Relaxed structures: Ag2Zn2TeO6

In Ag2Zn2TeO6, one Zn atom in 8 was replaced by Ga or Cd. All runs used one cell of 44 atoms, in which the atoms and the lattice relaxed.

Ag2Zn2TeO6 (C2/m), relaxed in r2SCAN+SOC:
{"group": "C2/m", "cell": {"a": 5.334, "b": 9.18, "c": 6.298, "beta": 96.71}, "sites": [["Ag", "4g", 0, 0.1636, 0], ["O", "4i", 0.1739, 0.5, 0.3391], ["O", "8j", 0.1259, 0.1572, 0.3303], ["Te", "2c", 0, 0, 0.5], ["Zn", "4h", 0, 0.3376, 0.5]]}

Ga substituting for Zn in Ag2Zn2TeO6 (C2/m), 1 in 8, relaxed in r2SCAN:
44
Lattice="3.6046 -4.592 -6.478 -3.6046 -4.592 6.478 -7.0346 4.592 -6.0768" pbc="T T T"
O -3.032 -1.442 -10.453
Ga -1.243 -1.484 -9.466
Te -3.892 -0.006 -9.367
O -1.962 -3.039 -8.401
O -4.64 -1.466 -8.294
O -4.627 1.422 -8.262
Ag -1.735 -3.044 -6.285
Ag -4.387 -1.494 -6.189
Ag -4.355 1.548 -6.17
Ag -7.02 -3.093 -6.07
Ag -6.991 3.062 -6.083
O -1.449 -6.058 -4.161
O 1.491 -4.611 -4.248
O -1.462 -3.17 -4.193
O -4.087 -1.409 -4.094
O -1.187 -0.014 -4.146
O -4.128 1.553 -4.054
O -3.911 -4.668 -4.016
O -6.717 -3.147 -3.961
O -6.51 0.028 -3.925
Zn 0.472 -6.097 -3.189
Zn 0.472 -3.117 -3.189
Te -2.198 -4.598 -3.087
Zn -2.185 -1.491 -3.088
Zn -4.847 -3.062 -2.988
Te -4.847 0.019 -2.988
Zn -7.51 -1.491 -2.888
Zn -7.536 1.479 -2.895
O -0.546 -4.611 -2.13
O -0.293 -1.471 -2.101
O -3.184 0.028 -2.051
O -3.058 -6.034 -2.002
O -5.783 -4.668 -1.96
O -2.978 -3.147 -2.016
O -5.607 -1.409 -1.883
O -8.508 -0.014 -1.831
Ag -2.703 -6.122 0.106
Ag -2.674 -3.093 0.093
Ag -5.308 -1.494 0.212
O -2.367 -6.063 2.202
O -2.371 -3.156 2.194
Te -3.132 -4.61 3.289
Zn -5.763 -3.113 3.396
O -3.893 -3.156 4.385

Ga substituting for Zn in Ag2Zn2TeO6 (C2/m), 1 in 8, relaxed in PBEsol:
44
Lattice="3.6506 -4.5989 -6.4545 -3.6506 -4.5989 6.4545 -7.0077 4.5989 -5.99" pbc="T T T"
O -2.987 -1.46 -10.374
Ga -1.186 -1.484 -9.391
Te -3.844 -0.004 -9.276
O -1.904 -3.037 -8.312
O -4.588 -1.482 -8.189
O -4.575 1.445 -8.161
Ag -1.69 -3.056 -6.231
Ag -4.348 -1.491 -6.118
Ag -4.331 1.543 -6.098
Ag -6.987 -3.107 -5.983
Ag -6.951 3.08 -5.996
O 1.493 -4.616 -4.231
O -1.447 -3.154 -4.168
O -1.434 -6.081 -4.139
O -4.078 -1.433 -4.053
O -1.186 -0.013 -4.112
O -3.911 -4.671 -3.972
O -4.118 1.562 -4.016
O -6.715 -3.137 -3.907
O -6.519 0.024 -3.863
Zn 0.493 -6.102 -3.169
Zn 0.493 -3.122 -3.169
Te -2.178 -4.603 -3.053
Zn -2.168 -1.49 -3.049
Zn -4.836 -3.075 -2.937
Te -4.836 0.012 -2.937
Zn -7.505 -1.49 -2.824
Zn -7.528 1.479 -2.83
O -0.507 -4.616 -2.108
O -0.266 -1.485 -2.069
O -3.035 -6.059 -1.954
O -2.957 -3.137 -1.967
O -3.154 0.024 -2.011
O -5.761 -4.671 -1.902
O -5.594 -1.433 -1.821
O -8.487 -0.013 -1.762
Ag -2.721 -6.118 0.123
Ag -2.685 -3.107 0.11
Ag -5.325 -1.491 0.244
O -2.398 -6.084 2.185
O -2.4 -3.144 2.178
Te -3.158 -4.614 3.285
Zn -5.795 -3.12 3.41
O -3.915 -3.144 4.393

Ga substituting for Zn in Ag2Zn2TeO6 (C2/m), 1 in 8, relaxed in r2SCAN+SOC:
44
Lattice="3.6011 -4.5921 -6.4737 -3.6011 -4.5921 6.4737 -7.0385 4.5921 -6.0789" pbc="T T T"
O -3.037 -1.443 -10.451
Ga -1.248 -1.484 -9.464
Te -3.898 -0.006 -9.366
O -1.968 -3.039 -8.398
O -4.647 -1.466 -8.293
O -4.633 1.423 -8.261
Ag -1.739 -3.044 -6.284
Ag -4.39 -1.494 -6.189
Ag -4.359 1.548 -6.17
Ag -7.024 -3.093 -6.072
Ag -6.994 3.061 -6.085
O -1.451 -6.058 -4.161
O 1.49 -4.611 -4.245
O -1.464 -3.169 -4.193
O -4.088 -1.409 -4.095
O -1.188 -0.014 -4.145
O -4.129 1.553 -4.055
O -3.913 -4.668 -4.017
O -6.718 -3.147 -3.964
O -6.512 0.028 -3.928
Zn 0.471 -6.097 -3.188
Zn 0.471 -3.117 -3.188
Te -2.2 -4.598 -3.088
Zn -2.186 -1.491 -3.088
Zn -4.849 -3.063 -2.99
Te -4.849 0.019 -2.99
Zn -7.512 -1.491 -2.892
Zn -7.538 1.479 -2.898
O -0.548 -4.611 -2.13
O -0.295 -1.471 -2.1
O -3.187 0.028 -2.052
O -3.061 -6.035 -2.003
O -5.785 -4.668 -1.963
O -2.98 -3.147 -2.017
O -5.61 -1.409 -1.885
O -8.51 -0.014 -1.836
Ag -2.704 -6.123 0.104
Ag -2.674 -3.093 0.091
Ag -5.308 -1.494 0.209
O -2.365 -6.063 2.199
O -2.369 -3.156 2.191
Te -3.13 -4.61 3.286
Zn -5.761 -3.113 3.392
O -3.892 -3.156 4.382

Cd substituting for Zn in Ag2Zn2TeO6 (C2/m), 1 in 8, relaxed in r2SCAN:
44
Lattice="3.37 -4.6319 -6.2216 -3.37 -4.6319 6.2216 -7.3973 4.6319 -6.3043" pbc="T T T"
O -3.683 -1.446 -10.467
Cd -1.675 -1.522 -9.384
Te -4.425 0.033 -9.405
O -2.832 0.102 -8.355
O -5.219 1.494 -8.361
O -5.195 -1.425 -8.338
Ag -4.719 -1.534 -6.28
Ag -4.706 1.465 -6.305
Ag -2.013 -3.166 -6.242
O -6.961 -3.183 -4.254
O -4.188 1.312 -4.259
O -1.524 -6.057 -4.209
O -3.887 -4.53 -4.191
O -1.5 -3.138 -4.185
O -4.24 -1.511 -4.214
O -6.667 -0.03 -4.177
O 1.362 -4.605 -4.115
Zn -5.045 -3.14 -3.162
Zn -7.746 -1.498 -3.184
Te -5.045 -0.07 -3.162
Zn -7.749 1.495 -3.178
Zn 0.339 -6.129 -3.121
Te -2.295 -4.599 -3.141
Zn 0.339 -3.088 -3.121
Zn -2.343 -1.498 -3.141
O -8.806 0.016 -2.193
O -3.036 -6.078 -2.079
O -0.684 -4.605 -2.128
O -3.129 -3.183 -2.071
O -5.849 -1.511 -2.111
O -0.471 -1.424 -2.07
O -3.422 -0.03 -2.148
O -5.901 1.312 -2.066
Ag -0.012 -7.744 -0.008
Ag -2.628 -6.124 -0.014
Ag -2.68 -3.112 -0.013
Ag -5.37 -1.534 -0.045
Ag -0.064 -1.492 -0.006
O -2.221 -6.056 2.049
O -2.227 -3.167 2.05
O -4.654 -4.616 2.09
Te -3.031 -4.614 3.1
Zn -5.71 -3.137 3.075
O -3.835 -3.167 4.151

Cd substituting for Zn in Ag2Zn2TeO6 (C2/m), 1 in 8, relaxed in PBEsol:
44
Lattice="3.4966 -4.6352 -6.279 -3.4966 -4.6352 6.279 -7.2811 4.6352 -6.1489" pbc="T T T"
O -3.52 -1.463 -10.389
Cd -1.491 -1.522 -9.337
Te -4.241 0.032 -9.306
O -4.993 -1.444 -8.219
O -5.019 1.507 -8.24
Ag -1.891 -3.183 -6.192
Ag -4.601 -1.52 -6.178
Ag -4.588 1.452 -6.203
O -1.485 -6.079 -4.176
O -1.459 -3.128 -4.156
O -4.146 1.329 -4.177
O 1.397 -4.609 -4.135
O -3.862 -4.534 -4.106
O -6.923 -3.169 -4.116
O -4.201 -1.524 -4.132
O -6.641 -0.027 -4.038
Zn 0.401 -6.131 -3.123
Te -2.238 -4.603 -3.089
Zn -4.988 -3.145 -3.058
Zn 0.401 -3.095 -3.123
Zn -2.285 -1.496 -3.091
Te -4.988 -0.067 -3.058
Zn -7.691 -1.496 -3.026
Zn -7.695 1.493 -3.02
O -0.594 -4.609 -2.111
O -0.392 -1.442 -2.052
O -3.335 -0.027 -2.078
O -2.959 -6.098 -2.006
O -6.114 -4.534 -2.01
O -3.053 -3.169 -2
O -5.775 -1.524 -1.985
O -8.723 0.015 -2.017
O -5.829 1.329 -1.94
Ag -0.016 -7.761 -0.007
Ag -2.625 -6.113 0.039
Ag -2.679 -3.125 0.04
Ag -0.07 -1.478 -0.006
Ag -5.375 -1.52 0.062
O -2.302 -6.077 2.084
O -2.309 -3.155 2.084
O -4.749 -4.621 2.179
Te -3.096 -4.618 3.156
Zn -5.778 -3.142 3.183
O -3.882 -3.155 4.227

Cd substituting for Zn in Ag2Zn2TeO6 (C2/m), 1 in 8, relaxed in r2SCAN+SOC:
44
Lattice="3.3775 -4.6321 -6.2269 -3.3775 -4.6321 6.2269 -7.388 4.6321 -6.2958" pbc="T T T"
O -3.672 -1.446 -10.464
Cd -1.662 -1.522 -9.383
Te -4.412 0.033 -9.401
O -2.818 0.102 -8.353
O -5.205 1.494 -8.356
O -5.181 -1.426 -8.333
Ag -4.71 -1.533 -6.275
Ag -4.697 1.465 -6.3
Ag -2.005 -3.167 -6.24
O -4.185 1.313 -4.254
O -1.521 -6.058 -4.207
O -3.884 -4.53 -4.187
O -6.957 -3.183 -4.245
O -1.497 -3.138 -4.184
O -4.236 -1.511 -4.209
O -6.663 -0.03 -4.169
O 1.364 -4.605 -4.117
Zn -5.04 -3.14 -3.156
Zn -7.74 -1.498 -3.174
Te -5.04 -0.069 -3.156
Zn -7.744 1.495 -3.169
Zn 0.343 -6.129 -3.122
Te -2.29 -4.599 -3.139
Zn 0.343 -3.088 -3.122
Zn -2.339 -1.498 -3.139
O -8.799 0.016 -2.182
O -3.03 -6.079 -2.076
O -0.678 -4.605 -2.127
O -3.123 -3.183 -2.068
O -5.843 -1.511 -2.104
O -0.466 -1.424 -2.07
O -3.417 -0.03 -2.144
O -5.895 1.313 -2.059
Ag -0.012 -7.745 -0.008
Ag -2.626 -6.123 -0.011
Ag -2.679 -3.113 -0.01
Ag -5.37 -1.533 -0.038
Ag -0.065 -1.491 -0.006
O -2.225 -6.057 2.053
O -4.658 -4.616 2.096
O -2.232 -3.166 2.053
Te -3.034 -4.614 3.105
Zn -5.713 -3.137 3.083
O -3.837 -3.166 4.157
